Relaxed structures: Cd2SnPbGe2P2As2

Biaxial strain was applied to Cd2SnPbGe2P2As2 in the (100) plane. Positive strain is tensile. Indices refer to the conventional cell of the ordered crystal (P1). The atoms and the rest of the lattice relaxed, so that the only stress is the imposed one.

Cd2SnPbGe2P2As2 (P1), -1.6% biaxial strain in the (100) plane, relaxed in r2SCAN:
10
Lattice="1.8869 -1.0589 -6.04 2.1376 -6.0806 -0.0077 -6.5442 0.0018 -0.0094" pbc="T T T"
Cd 1.844 -1.097 -5.954
P -2.343 -3.678 -4.376
Ge -1.727 -5.93 -3.748
As 0.713 -5.861 -3.662
Pb -0.347 -2.252 -3.25
Cd -4.381 -3.843 -2.773
P -2.228 -6.166 -1.329
Ge -3.724 -2.348 -0.704
As -1.272 -2.292 -0.655
Sn -0.422 -4.717 -0.142

Cd2SnPbGe2P2As2 (P1), -1.6% biaxial strain in the (100) plane, relaxed in PBEsol:
10
Lattice="1.8417 -1.0449 -5.9964 2.1097 -6.0415 0.0068 -6.4628 0.0005 -0.0326" pbc="T T T"
Cd 1.817 -1.122 -5.877
P -2.378 -3.617 -4.344
Ge -1.752 -5.866 -3.739
As 0.692 -5.836 -3.645
Pb -0.304 -2.258 -3.292
Cd -4.333 -3.918 -2.654
P -2.215 -6.083 -1.332
Ge -3.713 -2.307 -0.704
As -1.255 -2.251 -0.695
Sn -0.374 -4.657 -0.161

Cd2SnPbGe2P2As2 (P1), -1.6% biaxial strain in the (100) plane, relaxed in HSE06:
10
Lattice="1.8885 -1.0566 -6.0249 2.1425 -6.0716 -0.0061 -6.5551 0.0033 -0.0113" pbc="T T T"
Cd 1.844 -1.086 -5.956
P -2.33 -3.677 -4.362
Ge -1.726 -5.93 -3.73
As 0.715 -5.851 -3.641
Pb -0.366 -2.244 -3.227
Cd -4.395 -3.801 -2.815
P -2.22 -6.162 -1.318
Ge -3.728 -2.353 -0.704
As -1.277 -2.295 -0.642
Sn -0.427 -4.718 -0.133

Cd2SnPbGe2P2As2 (P1), -0.8% biaxial strain in the (100) plane, relaxed in r2SCAN:
10
Lattice="1.9158 -1.0692 -6.0085 2.1548 -6.1303 -0.0137 -6.5977 0.0014 0.0047" pbc="T T T"
Cd 1.865 -1.106 -5.935
P -2.341 -3.716 -4.344
Ge -1.721 -5.974 -3.728
As 0.726 -5.911 -3.627
Pb -0.352 -2.266 -3.219
Cd -4.411 -3.864 -2.777
P -2.244 -6.224 -1.317
Ge -3.744 -2.364 -0.701
As -1.285 -2.319 -0.629
Sn -0.436 -4.763 -0.139

Cd2SnPbGe2P2As2 (P1), -0.8% biaxial strain in the (100) plane, relaxed in PBEsol:
10
Lattice="1.8718 -1.049 -5.9604 2.1267 -6.0909 0.0068 -6.5156 0 -0.0172" pbc="T T T"
Cd 1.833 -1.104 -5.881
P -2.358 -3.658 -4.302
Ge -1.746 -5.917 -3.712
As 0.705 -5.883 -3.592
Pb -0.31 -2.262 -3.235
Cd -4.362 -3.91 -2.685
P -2.232 -6.151 -1.311
Ge -3.733 -2.331 -0.699
As -1.268 -2.281 -0.643
Sn -0.396 -4.71 -0.147

Cd2SnPbGe2P2As2 (P1), -0.8% biaxial strain in the (100) plane, relaxed in HSE06:
10
Lattice="1.9178 -1.0677 -5.9947 2.1598 -6.1213 -0.013 -6.6087 0.0028 0.0031" pbc="T T T"
Cd 1.867 -1.1 -5.935
P -2.328 -3.712 -4.331
Ge -1.72 -5.971 -3.713
As 0.727 -5.901 -3.61
Pb -0.37 -2.257 -3.197
Cd -4.424 -3.827 -2.816
P -2.237 -6.22 -1.308
Ge -3.749 -2.369 -0.701
As -1.29 -2.323 -0.617
Sn -0.44 -4.763 -0.132

Cd2SnPbGe2P2As2 (P1), +0.8% biaxial strain in the (100) plane, relaxed in r2SCAN:
10
Lattice="1.9768 -1.0919 -5.9473 2.1896 -6.2292 -0.0311 -6.7042 0.0015 0.0385" pbc="T T T"
Cd 1.917 -1.139 -5.89
P -2.34 -3.787 -4.281
Ge -1.709 -6.052 -3.694
As 0.753 -6.008 -3.564
Pb -0.359 -2.292 -3.157
Cd -4.467 -3.919 -2.772
P -2.274 -6.338 -1.3
Ge -3.788 -2.392 -0.694
As -1.312 -2.372 -0.577
Sn -0.458 -4.852 -0.137

Cd2SnPbGe2P2As2 (P1), +0.8% biaxial strain in the (100) plane, relaxed in PBEsol:
10
Lattice="1.9363 -1.07 -5.8896 2.161 -6.1891 -0.0098 -6.6207 0 0.0205" pbc="T T T"
Cd 1.88 -1.113 -5.854
P -2.338 -3.737 -4.229
Ge -1.729 -6.006 -3.668
As 0.735 -5.979 -3.502
Pb -0.318 -2.285 -3.149
Cd -4.415 -3.933 -2.71
P -2.266 -6.275 -1.284
Ge -3.768 -2.367 -0.692
As -1.29 -2.339 -0.567
Sn -0.43 -4.81 -0.133

Cd2SnPbGe2P2As2 (P1), +0.8% biaxial strain in the (100) plane, relaxed in HSE06:
10
Lattice="1.9784 -1.0898 -5.936 2.1947 -6.2201 -0.0295 -6.7154 0.0029 0.0363" pbc="T T T"
Cd 1.918 -1.133 -5.887
P -2.329 -3.781 -4.271
Ge -1.708 -6.046 -3.68
As 0.752 -5.996 -3.549
Pb -0.375 -2.284 -3.142
Cd -4.477 -3.888 -2.804
P -2.269 -6.334 -1.291
Ge -3.791 -2.394 -0.695
As -1.317 -2.375 -0.571
Sn -0.464 -4.852 -0.131

Cd2SnPbGe2P2As2 (P1), +1.6% biaxial strain in the (100) plane, relaxed in r2SCAN:
10
Lattice="2.0104 -1.1045 -5.9167 2.207 -6.2787 -0.0424 -6.7574 0.0016 0.0593" pbc="T T T"
Cd 1.946 -1.157 -5.865
P -2.338 -3.824 -4.251
Ge -1.701 -6.091 -3.677
As 0.768 -6.056 -3.531
Pb -0.361 -2.307 -3.128
Cd -4.491 -3.948 -2.766
P -2.289 -6.396 -1.292
Ge -3.808 -2.405 -0.69
As -1.324 -2.398 -0.553
Sn -0.471 -4.896 -0.135

Cd2SnPbGe2P2As2 (P1), +1.6% biaxial strain in the (100) plane, relaxed in PBEsol:
10
Lattice="1.9736 -1.0824 -5.854 2.1782 -6.2382 -0.0222 -6.6732 0 0.0456" pbc="T T T"
Cd 1.91 -1.127 -5.834
P -2.328 -3.774 -4.194
Ge -1.717 -6.046 -3.647
As 0.753 -6.024 -3.459
Pb -0.32 -2.296 -3.104
Cd -4.438 -3.948 -2.718
P -2.284 -6.337 -1.274
Ge -3.785 -2.383 -0.689
As -1.301 -2.37 -0.525
Sn -0.445 -4.863 -0.129

Cd2SnPbGe2P2As2 (P1), +1.6% biaxial strain in the (100) plane, relaxed in HSE06:
10
Lattice="2.0123 -1.1018 -5.9065 2.2121 -6.2694 -0.0403 -6.7687 0.003 0.0573" pbc="T T T"
Cd 1.949 -1.155 -5.859
P -2.329 -3.815 -4.242
Ge -1.7 -6.081 -3.664
As 0.767 -6.043 -3.518
Pb -0.377 -2.297 -3.112
Cd -4.499 -3.922 -2.795
P -2.284 -6.39 -1.284
Ge -3.811 -2.406 -0.691
As -1.331 -2.402 -0.546
Sn -0.477 -4.897 -0.13

Cd2SnPbGe2P2As2 (P1), +1.6% biaxial strain in the (100) plane, other dimensions held, relaxed in r2SCAN:
10
Lattice="1.9764 -1.0971 -5.9783 2.207 -6.2786 -0.0219 -6.7574 0.0014 0.021" pbc="T T T"
Cd 1.916 -1.146 -5.919
P -2.362 -3.822 -4.308
Ge -1.726 -6.094 -3.716
As 0.747 -6.049 -3.585
Pb -0.384 -2.304 -3.178
Cd -4.509 -3.945 -2.804
P -2.287 -6.394 -1.304
Ge -3.814 -2.411 -0.706
As -1.327 -2.394 -0.587
Sn -0.471 -4.89 -0.136

Cd2SnPbGe2P2As2 (P1), +1.6% biaxial strain in the (100) plane, other dimensions held, relaxed in PBEsol:
10
Lattice="1.9333 -1.0754 -5.925 2.1782 -6.2382 0 -6.6732 0 0.0002" pbc="T T T"
Cd 1.875 -1.118 -5.889
P -2.358 -3.776 -4.262
Ge -1.747 -6.052 -3.692
As 0.73 -6.015 -3.525
Pb -0.348 -2.293 -3.168
Cd -4.463 -3.946 -2.758
P -2.279 -6.334 -1.289
Ge -3.794 -2.389 -0.707
As -1.304 -2.362 -0.573
Sn -0.442 -4.851 -0.133

Cd2SnPbGe2P2As2 (P1), +1.6% biaxial strain in the (100) plane, other dimensions held, relaxed in HSE06:
10
Lattice="1.9783 -1.0955 -5.9657 2.2121 -6.2694 -0.0209 -6.7687 0.0029 0.0191" pbc="T T T"
Cd 1.918 -1.145 -5.91
P -2.353 -3.814 -4.298
Ge -1.724 -6.085 -3.702
As 0.747 -6.037 -3.571
Pb -0.401 -2.296 -3.163
Cd -4.518 -3.92 -2.83
P -2.282 -6.388 -1.297
Ge -3.817 -2.41 -0.707
As -1.334 -2.396 -0.582
Sn -0.476 -4.89 -0.133
